Relaxed structures: AgGaO2

Superlattices of AgGaO2 and LiGaO2 were built with (0001) interfaces. Each has n planes of Ag and then n of Li, and n was varied. Indices refer to the conventional cell of the ordered crystal (P3m1). Each stands free: its atoms and lattice relaxed, so the two kinds of layer share one in-plane lattice. The two pure crystals are given unstrained, in the same structure.

LiAgGa2O4 (P3m1), 2 + 2 superlattice, relaxed in PBEsol (VASP):
{"group": "P3m1", "cell": {"a": 3.127, "c": 22.648}, "sites": [["Ag", "1b", "1/3", "2/3", 0.4952], ["Ag", "1b", "1/3", "2/3", 0.7688], ["Ga", "1a", 0, 0, 0.1311], ["Ga", "1a", 0, 0, 0.3569], ["Ga", "1a", 0, 0, 0.6306], ["Ga", "1a", 0, 0, 0.9049], ["Li", "1b", "1/3", "2/3", 0.009], ["Li", "1b", "1/3", "2/3", 0.2349], ["O", "1a", 0, 0, 0.2086], ["O", "1a", 0, 0, 0.4347], ["O", "1a", 0, 0, 0.7081], ["O", "1a", 0, 0, 0.9824], ["O", "1b", "1/3", "2/3", 0.0991], ["O", "1b", "1/3", "2/3", 0.3254], ["O", "1b", "1/3", "2/3", 0.5983], ["O", "1b", "1/3", "2/3", 0.8727]]}

LiGaO2 (P3m1), relaxed in PBEsol (VASP):
{"group": "P3m1", "cell": {"a": 3.119, "c": 5.122}, "sites": [["Ga", "1a", 0, 0, 0.5251], ["Li", "1c", "2/3", "1/3", 0.9837], ["O", "1a", 0, 0, 0.868], ["O", "1c", "2/3", "1/3", 0.3838]]}
